Relaxed structures: Hf2Ti4PdSb

In Hf2Ti4PdSb, every Pd atom was replaced by Ni, Ag, Pt or Au. Each began in the structure of Hf2Ti4PdSb, and the atoms and the lattice relaxed within its symmetry.

Hf2Ti4PdSb (Pm), relaxed in SG4 (VASP):
{"group": "Pm", "cell": {"a": 5.194, "b": 5.173, "c": 5.248, "beta": 90.12}, "sites": [["Hf", "1a", 0.4935, 0, 0.2364], ["Hf", "1b", 0.7668, 0.5, 0.0004], ["Pd", "1a", 0.9998, 0, 0.9985], ["Sb", "1b", 0.4944, 0.5, 0.5054], ["Ti", "1a", 0.4935, 0, 0.7483], ["Ti", "1b", 0.2523, 0.5, 0.999], ["Ti", "2c", 0.9999, 0.2418, 0.506]]}

Hf2Ti4PdSb (Pm), relaxed in HSE06 (our DFT code):
{"group": "Pm", "cell": {"a": 5.245, "b": 5.216, "c": 5.292, "beta": 90.16}, "sites": [["Hf", "1a", 0.4913, 0, 0.2356], ["Hf", "1b", 0.7682, 0.5, 0.0005], ["Pd", "1a", 0.0002, 0, 0.9971], ["Sb", "1b", 0.4953, 0.5, 0.5047], ["Ti", "1a", 0.4919, 0, 0.7484], ["Ti", "1b", 0.2524, 0.5, 0.9981], ["Ti", "2c", 0.0004, 0.2422, 0.5079]]}

Hf2Ti4NiSb (Pm), relaxed in r2SCAN (our DFT code):
{"group": "Pm", "cell": {"a": 5.186, "b": 5.163, "c": 5.251, "beta": 90.3}, "sites": [["Hf", "1a", 0.4893, 0, 0.2314], ["Hf", "1b", 0.7717, 0.5, 0.0015], ["Ni", "1a", 0.9994, 0, 0.9971], ["Sb", "1b", 0.4952, 0.5, 0.505], ["Ti", "1a", 0.4936, 0, 0.7493], ["Ti", "1b", 0.251, 0.5, 0.9979], ["Ti", "2c", 0.9999, 0.2385, 0.5089]]}

Hf2Ti4NiSb (Pm), relaxed in PBEsol (our DFT code):
{"group": "Pm", "cell": {"a": 5.139, "b": 5.111, "c": 5.206, "beta": 90.25}, "sites": [["Hf", "1a", 0.4907, 0, 0.2318], ["Hf", "1b", 0.7712, 0.5, 0.0015], ["Ni", "1a", 0.9996, 0, 0.9975], ["Sb", "1b", 0.4943, 0.5, 0.5058], ["Ti", "1a", 0.4932, 0, 0.7488], ["Ti", "1b", 0.2516, 0.5, 0.9983], ["Ti", "2c", 0.9997, 0.2383, 0.5082]]}

Hf2Ti4NiSb (Pm), relaxed in SG4 (VASP):
{"group": "Pm", "cell": {"a": 5.144, "b": 5.119, "c": 5.212, "beta": 90.26}, "sites": [["Hf", "1a", 0.4903, 0, 0.2317], ["Hf", "1b", 0.7713, 0.5, 0.0016], ["Ni", "1a", 0.999, 0, 0.9978], ["Sb", "1b", 0.4944, 0.5, 0.5057], ["Ti", "1a", 0.4937, 0, 0.7483], ["Ti", "1b", 0.252, 0.5, 0.9983], ["Ti", "2c", 0.9997, 0.2389, 0.5084]]}

Hf2Ti4NiSb (Pm), relaxed in HSE06 (our DFT code):
{"group": "Pm", "cell": {"a": 5.186, "b": 5.158, "c": 5.265, "beta": 90.43}, "sites": [["Hf", "1a", 0.485, 0, 0.2301], ["Hf", "1b", 0.7732, 0.5, 0.0023], ["Ni", "1a", 0.0003, 0, 0.9934], ["Sb", "1b", 0.4955, 0.5, 0.5049], ["Ti", "1a", 0.4928, 0, 0.7469], ["Ti", "1b", 0.2531, 0.5, 0.9971], ["Ti", "2c", 0, 0.2399, 0.5126]]}

Hf2Ti4AgSb (Pm), relaxed in PBEsol (our DFT code):
{"group": "Pm", "cell": {"a": 5.234, "b": 5.215, "c": 5.266, "beta": 90.07}, "sites": [["Ag", "1a", 0.003, 0, 0.9953], ["Hf", "1a", 0.4951, 0, 0.2404], ["Hf", "1b", 0.7628, 0.5, 0.0013], ["Sb", "1b", 0.4937, 0.5, 0.5061], ["Ti", "1a", 0.4945, 0, 0.7482], ["Ti", "1b", 0.2529, 0.5, 0.0003], ["Ti", "2c", 0.999, 0.2448, 0.5043]]}

Hf2Ti4AgSb (Pm), relaxed in SG4 (VASP):
{"group": "Pm", "cell": {"a": 5.237, "b": 5.22, "c": 5.271, "beta": 90.09}, "sites": [["Ag", "1a", 0.0025, 0, 0.9957], ["Hf", "1a", 0.4946, 0, 0.2401], ["Hf", "1b", 0.7631, 0.5, 0.0013], ["Sb", "1b", 0.494, 0.5, 0.5058], ["Ti", "1a", 0.4941, 0, 0.7479], ["Ti", "1b", 0.2533, 0.5, 0], ["Ti", "2c", 0.9992, 0.245, 0.5046]]}

Hf2Ti4AgSb (Pm), relaxed in HSE06 (our DFT code):
{"group": "Pm", "cell": {"a": 5.287, "b": 5.263, "c": 5.323, "beta": 90.13}, "sites": [["Ag", "1a", 0.0024, 0, 0.9952], ["Hf", "1a", 0.4932, 0, 0.241], ["Hf", "1b", 0.7631, 0.5, 0.0007], ["Sb", "1b", 0.4953, 0.5, 0.5049], ["Ti", "1a", 0.4921, 0, 0.7481], ["Ti", "1b", 0.2533, 0.5, 0.9987], ["Ti", "2c", 0.0003, 0.2465, 0.5057]]}

Hf2Ti4PtSb (Pm), relaxed in PBEsol (our DFT code):
{"group": "Pm", "cell": {"a": 5.187, "b": 5.164, "c": 5.221, "beta": 90.08}, "sites": [["Hf", "1a", 0.4948, 0, 0.2364], ["Hf", "1b", 0.7668, 0.5, 0], ["Pt", "1a", 0.0004, 0, 0.998], ["Sb", "1b", 0.4939, 0.5, 0.5055], ["Ti", "1a", 0.4942, 0, 0.7508], ["Ti", "1b", 0.2496, 0.5, 0.999], ["Ti", "2c", 0.0001, 0.2399, 0.5051]]}

Hf2Ti4PtSb (Pm), relaxed in SG4 (VASP):
{"group": "Pm", "cell": {"a": 5.188, "b": 5.167, "c": 5.224, "beta": 90.08}, "sites": [["Hf", "1a", 0.4945, 0, 0.2359], ["Hf", "1b", 0.7673, 0.5, 0], ["Pt", "1a", 0.9998, 0, 0.9986], ["Sb", "1b", 0.494, 0.5, 0.5055], ["Ti", "1a", 0.4943, 0, 0.7505], ["Ti", "1b", 0.2498, 0.5, 0.999], ["Ti", "2c", 0.0001, 0.2402, 0.5052]]}

Hf2Ti4PtSb (Pm), relaxed in HSE06 (our DFT code):
{"group": "Pm", "cell": {"a": 5.236, "b": 5.206, "c": 5.265, "beta": 90.1}, "sites": [["Hf", "1a", 0.4934, 0, 0.2356], ["Hf", "1b", 0.7679, 0.5, 0.0002], ["Pt", "1a", 0.0006, 0, 0.9968], ["Sb", "1b", 0.4947, 0.5, 0.5049], ["Ti", "1a", 0.4931, 0, 0.7512], ["Ti", "1b", 0.2493, 0.5, 0.9984], ["Ti", "2c", 0.0004, 0.2409, 0.5064]]}

Hf2Ti4AuSb (Pm), relaxed in PBEsol (our DFT code):
{"group": "Pm", "cell": {"a": 5.22, "b": 5.203, "c": 5.245, "beta": 90.06}, "sites": [["Au", "1a", 0.0028, 0, 0.9955], ["Hf", "1a", 0.4954, 0, 0.2396], ["Hf", "1b", 0.7635, 0.5, 0.0009], ["Sb", "1b", 0.4937, 0.5, 0.5058], ["Ti", "1a", 0.4947, 0, 0.7496], ["Ti", "1b", 0.2512, 0.5, 0.0001], ["Ti", "2c", 0.9993, 0.2435, 0.5043]]}

Hf2Ti4AuSb (Pm), relaxed in SG4 (VASP):
{"group": "Pm", "cell": {"a": 5.221, "b": 5.205, "c": 5.248, "beta": 90.09}, "sites": [["Au", "1a", 0.0022, 0, 0.9961], ["Hf", "1a", 0.495, 0, 0.2392], ["Hf", "1b", 0.764, 0.5, 0.0008], ["Sb", "1b", 0.494, 0.5, 0.5055], ["Ti", "1a", 0.4943, 0, 0.7493], ["Ti", "1b", 0.2515, 0.5, 0.9998], ["Ti", "2c", 0.9995, 0.2437, 0.5046]]}

Hf2Ti4AuSb (Pm), relaxed in HSE06 (our DFT code):
{"group": "Pm", "cell": {"a": 5.267, "b": 5.242, "c": 5.296, "beta": 90.1}, "sites": [["Au", "1a", 0.0026, 0, 0.9949], ["Hf", "1a", 0.4943, 0, 0.2403], ["Hf", "1b", 0.7637, 0.5, 0.0005], ["Sb", "1b", 0.495, 0.5, 0.5049], ["Ti", "1a", 0.4929, 0, 0.7497], ["Ti", "1b", 0.251, 0.5, 0.9991], ["Ti", "2c", 0.0002, 0.2452, 0.5053]]}
